Relaxed structures: NaAg2

One point defect at a time was put into NaAg2: Na vacancy; Ag vacancy; H interstitial. The perfect cell has 24 atoms. Its lattice was held, and the atoms relaxed.

NaAg2 (Fd-3m), relaxed in r2SCAN (VASP):
{"group": "Fd-3m", "origin": 2, "cell": {"a": 7.916}, "sites": [["Ag", "16c", 0, 0, 0], ["Na", "8b", 0.125, 0.125, 0.625]]}

A neutral Na vacancy in NaAg2 (Fd-3m), 24-atom cell, relaxed in r2SCAN (VASP):
{"group": "P-43m", "cell": {"a": 7.916}, "sites": [["Ag", "4e", 0.1246, 0.1246, 0.8754], ["Ag", "12i", 0.1224, 0.3734, 0.6266], ["Na", "3d", 0, 0, 0.5], ["Na", "4e", 0.2632, 0.2632, 0.2632]]}

A neutral Ag vacancy in NaAg2 (Fd-3m), 24-atom cell, relaxed in r2SCAN (VASP):
{"group": "R-3m", "cell": {"a": 11.195, "c": 13.711}, "sites": [["Ag", "9e", 0, 0.5, 0], ["Ag", "18g", 0, 0.2516, 0.5], ["Ag", "18h", 0.0822, 0.1644, 0.1669], ["Na", "6c", 0, 0, 0.3752], ["Na", "18h", 0.002, 0.501, 0.6245]]}

A neutral H interstitial in NaAg2 (Fd-3m), 24-atom cell, relaxed in r2SCAN (VASP):
25
Lattice="0 0 7.9163 7.9163 0 0 0 7.9163 0" pbc="T T T"
Na 0.021 3.941 0.021
Na 3.974 7.914 0.03
Ag 0.988 0.997 0.988
Ag 2.98 2.964 0.999
Ag 4.974 4.943 0.96
Ag 6.926 6.946 0.983
Na 5.942 1.953 1.977
Na 1.99 5.948 1.99
Ag 6.973 4.934 2.926
Ag 2.963 0.988 2.963
Ag 0.999 2.964 2.98
Ag 4.989 6.917 2.955
Na 3.943 3.868 3.943
Na 0.03 7.914 3.974
H 4.409 5.958 4.409
Ag 4.928 1.036 4.928
Ag 6.935 2.957 4.941
Ag 0.96 4.943 4.974
Ag 2.955 6.917 4.989
Na 1.977 1.953 5.942
Na 5.992 5.901 5.992
Ag 6.916 0.995 6.916
Ag 4.941 2.957 6.935
Ag 0.983 6.946 6.926
Ag 2.926 4.934 6.973

A neutral H interstitial in NaAg2 (Fd-3m), 24-atom cell, relaxed in PBE (VASP):
25
Lattice="0 0 8.019 8.019 0 0 0 8.019 0" pbc="T T T"
Na 0.011 3.998 0.011
Na 4.013 8.016 0.026
Ag 1.006 1.006 1.006
Ag 3.022 3.001 1.017
Ag 5.041 5.006 0.973
Ag 7.017 7.035 0.997
Na 6.025 1.975 2.002
Na 2.011 6.018 2.011
Ag 3.008 1.003 3.008
Ag 1.017 3.001 3.022
Ag 7.066 4.996 2.967
Ag 5.055 7.003 2.993
Na 4.006 3.919 4.006
Na 0.026 8.016 4.013
H 4.448 6.055 4.448
Ag 4.997 1.045 4.997
Ag 7.027 2.995 5.008
Ag 0.973 5.006 5.041
Ag 2.993 7.003 5.055
Na 2.002 1.975 6.025
Na 6.057 5.989 6.057
Ag 7.01 1.008 7.01
Ag 5.008 2.995 7.027
Ag 0.997 7.035 7.017
Ag 2.967 4.996 7.066
